Relaxed structures: ZrTi2Sn2S10

In a sheet of ZrTi2Sn2S10, one S atom in 30 (next to 3 Ti) was replaced by As or Bi. All runs used one cell of 45 atoms, in which the atoms and the in-plane lattice relaxed.

A sheet of ZrTi2Sn2S10, relaxed in r2SCAN:
45
Lattice="1.2185 -10.6809 0 14.9528 7.1158 0 0 0 15.9953" pbc="T T F"
S 2.954 -6.876 6.489
S 5.99 -4.727 6.473
S 2.548 -3.316 6.489
S 14.889 -1.908 6.544
S 5.584 -1.166 6.473
S 2.142 0.244 6.489
S 14.483 1.652 6.544
S 5.178 2.394 6.473
S 14.077 5.213 6.544
S 9.223 -6.161 6.685
S 11.84 -4.059 6.682
S 8.817 -2.601 6.685
S 11.434 -0.499 6.682
S 8.411 0.96 6.685
S 11.028 3.061 6.682
Ti 7.176 -6.395 7.763
Ti 6.77 -2.834 7.763
Ti 6.363 0.726 7.763
Sn 4.218 -8.535 7.948
Sn 3.812 -4.975 7.948
Sn 3.405 -1.415 7.948
Zr 0.812 -7.121 7.998
Zr 0.406 -3.56 7.998
Sn 12.766 -2.15 8.047
Zr 0 0 7.998
Sn 12.36 1.41 8.047
Sn 11.954 4.97 8.047
Ti 9.808 -4.291 8.233
Ti 9.402 -0.731 8.233
Ti 8.996 2.83 8.233
S 5.144 -6.626 9.313
S 7.76 -4.525 9.31
S 4.738 -3.066 9.313
S 7.354 -0.964 9.31
S 4.331 0.494 9.313
S 6.948 2.596 9.31
S 2.095 -8.778 9.451
S 10.994 -5.959 9.522
S 1.688 -5.217 9.451
S 14.029 -3.809 9.507
S 10.587 -2.399 9.522
S 1.282 -1.657 9.451
S 13.623 -0.249 9.507
S 10.181 1.162 9.522
S 13.217 3.311 9.507

A sheet of ZrTi2Sn2S10, relaxed in PBEsol:
45
Lattice="1.2052 -10.5642 0 14.7723 7.0361 0 0 0 15.9953" pbc="T T F"
S 5.937 -4.674 6.444
S 5.536 -1.152 6.444
S 5.134 2.369 6.444
S 2.907 -6.803 6.47
S 2.505 -3.281 6.47
S 14.715 -1.889 6.535
S 2.103 0.24 6.47
S 14.313 1.633 6.535
S 13.911 5.154 6.535
S 9.152 -6.09 6.692
S 11.66 -4.021 6.693
S 8.75 -2.569 6.692
S 11.259 -0.499 6.693
S 8.348 0.952 6.692
S 10.857 3.022 6.693
Ti 7.107 -6.324 7.733
Ti 6.705 -2.802 7.733
Ti 6.303 0.719 7.733
Sn 4.171 -8.442 7.939
Sn 3.769 -4.921 7.939
Sn 3.368 -1.399 7.939
Zr 0.803 -7.043 7.998
Zr 0.402 -3.521 7.998
Zr 0 0 7.998
Sn 12.61 -2.129 8.057
Sn 12.208 1.393 8.057
Sn 11.806 4.914 8.057
Ti 9.674 -4.247 8.263
Ti 9.273 -0.726 8.263
Ti 8.871 2.796 8.263
S 5.121 -6.55 9.302
S 7.629 -4.481 9.304
S 4.719 -3.029 9.302
S 7.227 -0.959 9.304
S 4.317 0.493 9.302
S 6.826 2.562 9.304
S 2.066 -8.682 9.46
S 1.665 -5.161 9.46
S 13.874 -3.768 9.526
S 1.263 -1.64 9.46
S 13.472 -0.247 9.526
S 13.071 3.275 9.526
S 10.844 -5.897 9.552
S 10.442 -2.376 9.552
S 10.04 1.145 9.552

A sheet of ZrTi2Sn2S10, relaxed in r2SCAN+rVV10:
45
Lattice="1.2141 -10.6419 0 14.8816 7.088 0 0 0 15.9953" pbc="T T F"
S 2.941 -6.851 6.484
S 5.96 -4.71 6.469
S 2.536 -3.304 6.484
S 14.819 -1.903 6.538
S 5.555 -1.163 6.469
S 2.131 0.243 6.484
S 14.414 1.644 6.538
S 5.151 2.384 6.469
S 14.009 5.192 6.538
S 9.183 -6.139 6.681
S 11.785 -4.046 6.677
S 8.779 -2.592 6.681
S 11.38 -0.498 6.677
S 8.374 0.955 6.681
S 10.975 3.049 6.677
Ti 7.141 -6.372 7.766
Ti 6.736 -2.825 7.766
Ti 6.331 0.722 7.766
Sn 4.198 -8.505 7.949
Sn 3.793 -4.957 7.949
Sn 3.389 -1.41 7.949
Zr 0.809 -7.095 7.998
Zr 0.405 -3.547 7.998
Sn 12.707 -2.144 8.046
Zr 0 0 7.998
Sn 12.302 1.403 8.046
Sn 11.898 4.951 8.046
Ti 9.764 -4.276 8.229
Ti 9.36 -0.729 8.229
Ti 8.955 2.818 8.229
S 5.12 -6.603 9.319
S 7.722 -4.509 9.314
S 4.716 -3.055 9.319
S 7.317 -0.962 9.314
S 4.311 0.492 9.319
S 6.912 2.585 9.314
S 2.086 -8.746 9.458
S 10.945 -5.938 9.526
S 1.682 -5.198 9.458
S 13.964 -3.797 9.511
S 10.54 -2.391 9.526
S 1.277 -1.651 9.458
S 13.56 -0.25 9.511
S 10.136 1.156 9.526
S 13.155 3.298 9.511

As substituting for S (next to 3 Ti) in a sheet of ZrTi2Sn2S10, 1 in 30, relaxed in r2SCAN:
45
Lattice="1.2222 -10.7131 0 14.8554 7.121 0 0 0 15.9953" pbc="T T F"
S 5.893 -4.711 6.345
S 5.495 -1.225 6.345
S 5.12 2.393 6.323
S 2.877 -6.903 6.552
S 9.212 -6.192 6.562
S 2.448 -3.338 6.556
S 8.792 -2.614 6.568
S 2.063 0.232 6.552
S 8.396 0.965 6.562
S 11.833 -4.082 6.683
S 14.857 -1.923 6.694
S 11.424 -0.5 6.683
S 14.427 1.649 6.712
S 10.981 3.062 6.72
S 14.02 5.214 6.712
Ti 7.134 -6.382 7.541
Ti 6.328 0.683 7.541
Ti 6.747 -2.848 7.653
Sn 4.238 -8.56 7.893
Sn 3.811 -4.983 7.921
Sn 3.406 -1.429 7.921
Ti 9.754 -4.303 8.133
Sn 12.695 -2.169 8.092
Ti 9.349 -0.753 8.133
Sn 12.267 1.4 8.125
Ti 8.876 2.821 8.124
Sn 11.86 4.97 8.125
Zr 16.069 -3.594 8.207
Zr 15.662 -0.021 8.207
Zr 15.259 3.55 8.21
S 5.277 -6.669 9.232
S 7.703 -4.546 9.172
S 7.296 -0.978 9.172
S 4.454 0.544 9.232
S 4.776 -3.073 9.269
As 6.71 2.574 9.404
S 10.835 -6.004 9.481
S 10.486 -2.421 9.472
S 10.019 1.148 9.481
S 2.201 -8.793 9.557
S 1.768 -5.231 9.578
S 13.896 -3.835 9.62
S 1.359 -1.647 9.578
S 13.49 -0.276 9.62
S 13.078 3.301 9.632

As substituting for S (next to 3 Ti) in a sheet of ZrTi2Sn2S10, 1 in 30, relaxed in PBEsol (doubtful: this method may have relaxed the cell to another structure than the given one):
45
Lattice="1.2085 -10.5929 0 14.6232 7.0337 0 0 0 15.9953" pbc="T T F"
S 5.77 -4.641 6.236
S 5.382 -1.241 6.236
S 5.04 2.363 6.165
S 9.136 -6.145 6.475
S 8.707 -2.584 6.468
S 8.323 0.983 6.475
S 2.733 -6.827 6.596
S 2.318 -3.312 6.621
S 1.931 0.205 6.596
S 11.66 -4.06 6.668
S 11.252 -0.48 6.668
S 14.686 -1.902 6.814
S 10.776 3.018 6.782
S 14.25 1.631 6.851
S 13.848 5.152 6.851
Ti 7.035 -6.271 7.337
Ti 6.247 0.632 7.337
Ti 6.688 -2.814 7.571
Sn 4.196 -8.464 7.796
Sn 3.752 -4.923 7.913
Sn 3.353 -1.42 7.913
Ti 9.606 -4.258 8.058
Sn 12.497 -2.151 8.096
Ti 9.205 -0.75 8.058
Ti 8.682 2.779 8.129
Sn 12.068 1.38 8.192
Sn 11.666 4.905 8.192
Zr 15.812 -3.561 8.402
Zr 15.409 -0.031 8.402
Zr 15.01 3.501 8.413
S 5.388 -6.638 9.146
S 7.551 -4.515 9.058
S 7.146 -0.963 9.058
S 4.56 0.619 9.146
S 4.804 -3.029 9.226
As 6.419 2.521 9.311
S 10.274 -2.405 9.436
S 10.576 -5.947 9.478
S 9.771 1.114 9.478
S 2.284 -8.682 9.634
S 1.817 -5.172 9.702
S 13.633 -3.791 9.722
S 1.411 -1.613 9.702
S 13.234 -0.298 9.722
S 12.842 3.254 9.764

As substituting for S (next to 3 Ti) in a sheet of ZrTi2Sn2S10, 1 in 30, relaxed in r2SCAN+rVV10:
45
Lattice="1.2175 -10.6717 0 14.7842 7.0919 0 0 0 15.9953" pbc="T T F"
S 5.863 -4.694 6.34
S 5.467 -1.221 6.34
S 5.092 2.383 6.316
S 2.86 -6.877 6.546
S 2.049 0.23 6.546
S 9.174 -6.169 6.558
S 2.433 -3.326 6.552
S 8.754 -2.605 6.563
S 8.36 0.962 6.558
S 11.777 -4.068 6.677
S 14.788 -1.916 6.688
S 11.37 -0.499 6.677
S 14.359 1.642 6.707
S 10.928 3.048 6.716
S 13.954 5.192 6.707
Ti 7.1 -6.358 7.541
Ti 6.297 0.68 7.541
Ti 6.715 -2.837 7.657
Sn 4.217 -8.528 7.891
Sn 3.793 -4.964 7.92
Sn 3.389 -1.424 7.92
Ti 9.711 -4.287 8.129
Sn 12.635 -2.162 8.09
Ti 9.307 -0.751 8.129
Sn 12.208 1.394 8.126
Ti 8.834 2.81 8.125
Sn 11.803 4.949 8.126
Zr 15.993 -3.582 8.208
Zr 15.587 -0.023 8.208
Zr 15.185 3.534 8.214
S 5.255 -6.645 9.237
S 7.664 -4.531 9.175
S 7.259 -0.974 9.175
S 4.435 0.543 9.237
S 4.754 -3.061 9.273
As 6.673 2.563 9.407
S 10.784 -5.981 9.486
S 10.438 -2.413 9.476
S 9.972 1.142 9.486
S 2.195 -8.758 9.563
S 1.764 -5.212 9.585
S 13.829 -3.821 9.626
S 1.356 -1.639 9.585
S 13.425 -0.277 9.626
S 13.015 3.287 9.639
